Relaxed structures: CdZnS2

In CdZnS2, one Cd atom in 8 was replaced by Al, Ga or Au. All runs used one cell of 32 atoms, in which the atoms and the lattice relaxed.

Al substituting for Cd in CdZnS2 (P-4m2), 1 in 8, relaxed in PBEsol (VASP):
{"group": "I-42m", "cell": {"a": 11.147, "c": 11.25}, "sites": [["Al", "2a", 0, 0, 0], ["Cd", "2b", 0, 0, 0.5], ["Cd", "4c", 0, 0.5, 0], ["Cd", "8i", 0.2499, 0.2499, 0.5013], ["S", "8i", 0.1151, 0.1151, 0.8748], ["S", "8i", 0.1257, 0.1257, 0.3617], ["S", "16j", 0.1228, 0.3718, 0.6397], ["Zn", "16j", 0.0037, 0.2492, 0.247]]}

Al substituting for Cd in CdZnS2 (P-4m2), 1 in 8, relaxed in PBE (CP2K):
{"group": "I-42m", "cell": {"a": 11.362, "c": 11.435}, "sites": [["Al", "2a", 0, 0, 0], ["Cd", "2b", 0, 0, 0.5], ["Cd", "4c", 0, 0.5, 0], ["Cd", "8i", 0.2496, 0.2496, 0.0018], ["S", "8i", 0.114, 0.114, 0.8763], ["S", "8i", 0.126, 0.126, 0.3624], ["S", "16j", 0.1225, 0.3716, 0.6396], ["Zn", "16j", 0.0047, 0.2492, 0.2471]]}

Ga substituting for Cd in CdZnS2 (P-4m2), 1 in 8, relaxed in r2SCAN (VASP):
{"group": "I-42m", "cell": {"a": 11.214, "c": 11.356}, "sites": [["Cd", "2b", 0, 0, 0.5], ["Cd", "4c", 0, 0.5, 0], ["Cd", "8i", 0.2498, 0.2498, 0.5006], ["Ga", "2a", 0, 0, 0], ["S", "8i", 0.1172, 0.1172, 0.8719], ["S", "8i", 0.1254, 0.1254, 0.3611], ["S", "16j", 0.1237, 0.3727, 0.6396], ["Zn", "16j", 0.0023, 0.2494, 0.2478]]}

Ga substituting for Cd in CdZnS2 (P-4m2), 1 in 8, relaxed in PBEsol (VASP):
{"group": "I-42m", "cell": {"a": 11.144, "c": 11.264}, "sites": [["Cd", "2b", 0, 0, 0.5], ["Cd", "4c", 0, 0.5, 0], ["Cd", "8i", 0.2499, 0.2499, 0.5008], ["Ga", "2a", 0, 0, 0], ["S", "8i", 0.1174, 0.1174, 0.8717], ["S", "8i", 0.1254, 0.1254, 0.3616], ["S", "16j", 0.1236, 0.3727, 0.6392], ["Zn", "16j", 0.0024, 0.2494, 0.2478]]}

Ga substituting for Cd in CdZnS2 (P-4m2), 1 in 8, relaxed in PBE (CP2K):
{"group": "I-42m", "cell": {"a": 11.361, "c": 11.461}, "sites": [["Cd", "2b", 0, 0, 0.5], ["Cd", "4c", 0, 0.5, 0], ["Cd", "8i", 0.2499, 0.2499, 0.0011], ["Ga", "2a", 0, 0, 0], ["S", "8i", 0.1174, 0.1174, 0.8718], ["S", "8i", 0.1256, 0.1256, 0.3622], ["S", "16j", 0.1235, 0.3728, 0.6389], ["Zn", "16j", 0.0029, 0.2495, 0.248]]}

Au substituting for Cd in CdZnS2 (P-4m2), 1 in 8, relaxed in r2SCAN (VASP) (doubtful):
{"group": "I-42m", "cell": {"a": 11.108, "c": 11.477}, "sites": [["Au", "2a", 0, 0, 0], ["Cd", "2b", 0, 0, 0.5], ["Cd", "4c", 0, 0.5, 0], ["Cd", "8i", 0.2444, 0.2444, 0.9992], ["S", "8i", 0.1201, 0.1201, 0.8603], ["S", "8i", 0.1271, 0.1271, 0.3646], ["S", "16j", 0.1245, 0.374, 0.1383], ["Zn", "16j", 0.0001, 0.2491, 0.2515]]}

Au substituting for Cd in CdZnS2 (P-4m2), 1 in 8, relaxed in PBEsol (VASP):
{"group": "I-42m", "cell": {"a": 11.045, "c": 11.366}, "sites": [["Au", "2a", 0, 0, 0], ["Cd", "2b", 0, 0, 0.5], ["Cd", "4c", 0, 0.5, 0], ["Cd", "8i", 0.245, 0.245, 0.9991], ["S", "8i", 0.1201, 0.1201, 0.8616], ["S", "8i", 0.1268, 0.1268, 0.3644], ["S", "16j", 0.1245, 0.3739, 0.138], ["Zn", "16j", 0.0003, 0.2489, 0.7489]]}

Au substituting for Cd in CdZnS2 (P-4m2), 1 in 8, relaxed in PBE (CP2K):
{"group": "I-42m", "cell": {"a": 11.263, "c": 11.562}, "sites": [["Au", "2a", 0, 0, 0], ["Cd", "2b", 0, 0, 0.5], ["Cd", "4c", 0, 0.5, 0], ["Cd", "8i", 0.245, 0.245, 0.9995], ["S", "8i", 0.1202, 0.1202, 0.8617], ["S", "8i", 0.1268, 0.1268, 0.3648], ["S", "16j", 0.1246, 0.3741, 0.1379], ["Zn", "16j", 0, 0.2486, 0.7489]]}
